Relaxed structures: TaSTe

In TaSTe, every Ta atom was replaced by Sn, W or Pt. Each began in the structure of TaSTe, and the atoms and the lattice relaxed within its symmetry.

SnSTe (P-6m2), unstable to distortion according to a learned potential, relaxed in PBE+D3(BJ) (GPAW):
{"group": "P-6m2", "cell": {"a": 3.614, "c": 13.319}, "sites": [["S", "2g", 0, 0, 0.1227], ["Sn", "1b", 0, 0, 0.5], ["Sn", "1c", "1/3", "2/3", 0], ["Te", "2h", "1/3", "2/3", 0.3325]]}

PtSTe (P-6m2), held on the lattice of TaSTe, relaxed in PBE+D3(BJ) (GPAW):
{"group": "P-6m2", "cell": {"a": 3.375, "c": 13.049}, "sites": [["Pt", "1b", 0, 0, 0.5], ["Pt", "1c", "1/3", "2/3", 0], ["S", "2g", 0, 0, 0.1128], ["Te", "2h", "1/3", "2/3", 0.3511]]}
